Relaxed structures: In2Al2S3Se

Biaxial strain was applied to In2Al2S3Se in the (010) plane. Positive strain is tensile. Indices refer to the conventional cell of the ordered crystal (Pm). The atoms and the rest of the lattice relaxed, so that the only stress is the imposed one.

In2Al2S3Se (Pm), -1.5% biaxial strain in the (010) plane, relaxed in PBEsol (VASP):
{"group": "Pm", "cell": {"a": 4.47, "b": 3.826, "c": 10.135, "beta": 90.48}, "sites": [["Al", "1a", 0.1492, 0, 0.8671], ["Al", "1b", 0.6461, 0.5, 0.6313], ["In", "1a", 0.9159, 0, 0.108], ["In", "1b", 0.3807, 0.5, 0.3967], ["S", "1a", 0.0106, 0, 0.3534], ["S", "1a", 0.9442, 0, 0.6587], ["S", "1b", 0.4473, 0.5, 0.8389], ["Se", "1b", 0.506, 0.5, 0.1457]]}

In2Al2S3Se (Pm), -0.75% biaxial strain in the (010) plane, relaxed in PBEsol (VASP):
{"group": "Pm", "cell": {"a": 4.504, "b": 3.811, "c": 10.212, "beta": 90.48}, "sites": [["Al", "1a", 0.1462, 0, 0.867], ["Al", "1b", 0.6428, 0.5, 0.6316], ["In", "1a", 0.9183, 0, 0.1082], ["In", "1b", 0.3834, 0.5, 0.3964], ["S", "1a", 0.0152, 0, 0.3526], ["S", "1a", 0.9404, 0, 0.6597], ["S", "1b", 0.4436, 0.5, 0.8381], ["Se", "1b", 0.5102, 0.5, 0.1464]]}

In2Al2S3Se (Pm), +0.75% biaxial strain in the (010) plane, relaxed in PBEsol (VASP):
{"group": "Pm", "cell": {"a": 4.572, "b": 3.787, "c": 10.366, "beta": 90.48}, "sites": [["Al", "1a", 0.1403, 0, 0.8668], ["Al", "1b", 0.6365, 0.5, 0.6321], ["In", "1a", 0.9227, 0, 0.1086], ["In", "1b", 0.389, 0.5, 0.3958], ["S", "1a", 0.0253, 0, 0.3507], ["S", "1a", 0.9319, 0, 0.6619], ["S", "1b", 0.4351, 0.5, 0.8362], ["Se", "1b", 0.5192, 0.5, 0.148]]}

In2Al2S3Se (Pm), +1.5% biaxial strain in the (010) plane, relaxed in PBEsol (VASP):
{"group": "Pm", "cell": {"a": 4.606, "b": 3.777, "c": 10.443, "beta": 90.48}, "sites": [["Al", "1a", 0.1374, 0, 0.8667], ["Al", "1b", 0.6334, 0.5, 0.6323], ["In", "1a", 0.9251, 0, 0.1087], ["In", "1b", 0.3916, 0.5, 0.3955], ["S", "1a", 0.0306, 0, 0.3497], ["S", "1a", 0.9272, 0, 0.6632], ["S", "1b", 0.4305, 0.5, 0.8351], ["Se", "1b", 0.5242, 0.5, 0.1489]]}

In2Al2S3Se (Pm), +1.5% biaxial strain in the (010) plane, other dimensions held, relaxed in PBEsol (VASP):
{"group": "Pm", "cell": {"a": 4.606, "b": 3.799, "c": 10.443, "beta": 90.48}, "sites": [["Al", "1a", 0.1371, 0, 0.8666], ["Al", "1b", 0.6329, 0.5, 0.6325], ["In", "1a", 0.9254, 0, 0.1089], ["In", "1b", 0.3922, 0.5, 0.3953], ["S", "1a", 0.0331, 0, 0.3496], ["S", "1a", 0.9248, 0, 0.6635], ["S", "1b", 0.4281, 0.5, 0.8348], ["Se", "1b", 0.5264, 0.5, 0.1489]]}
